Relaxed structures: Ag2ZnSnO4

The amount of Mg in Ag2ZnSnO4 was varied, by putting it in place of one Ag atom in cells of 32 and 16 atoms. In each cell the atoms and the lattice relaxed.

Ag2ZnSnO4 (P-3m1), relaxed in PBEsol (VASP):
{"group": "P-3m1", "cell": {"a": 3.199, "c": 12.548}, "sites": [["Ag", "2d", "1/3", "2/3", 0.2618], ["O", "2d", "1/3", "2/3", 0.0867], ["O", "2d", "1/3", "2/3", 0.4212], ["Sn", "1a", 0, 0, 0], ["Zn", "1b", 0, 0, 0.5]]}

Mg substituting for Ag in Ag2ZnSnO4 (P-3m1), 12.5% Mg, relaxed in PBEsol (VASP):
{"group": "P3m1", "cell": {"a": 6.437, "c": 12.442}, "sites": [["Ag", "1b", "1/3", "2/3", 0.2611], ["Ag", "3d", 0.3289, 0.1644, 0.2622], ["Ag", "3d", 0.5016, 0.0032, 0.7401], ["Mg", "1a", 0, 0, 0.7318], ["O", "1a", 0, 0, 0.584], ["O", "1a", 0, 0, 0.9003], ["O", "1b", "1/3", "2/3", 0.0831], ["O", "1b", "1/3", "2/3", 0.4223], ["O", "3d", 0.3245, 0.1623, 0.0862], ["O", "3d", 0.3344, 0.1672, 0.4229], ["O", "3d", 0.5004, 0.0007, 0.5823], ["O", "3d", 0.5019, 0.0038, 0.9129], ["Sn", "1c", "2/3", "1/3", 0.0071], ["Sn", "3d", 0.1661, 0.3323, 0.997], ["Zn", "1c", "2/3", "1/3", 0.5], ["Zn", "3d", 0.1656, 0.3311, 0.4998]]}

Mg substituting for Ag in Ag2ZnSnO4 (P-3m1), 25% Mg, relaxed in PBEsol (VASP):
16
Lattice="3.2369 0 0 -1.6185 2.8033 0 0 0 24.7629" pbc="T T T"
Sn 0 0 0.022
O 0 1.869 1.09
Ag 0 1.869 3.277
O 0 1.869 5.28
Zn 0 0 6.208
O 1.618 0.934 7.277
Mg 1.618 0.934 9.109
O 1.618 0.934 11.203
Sn 0 0 12.338
O 0 1.869 13.396
Ag 0 1.869 15.591
O 0 1.869 17.587
Zn 0 0 18.563
O 1.618 0.934 19.534
Ag 1.618 0.934 21.532
O 1.618 0.934 23.715
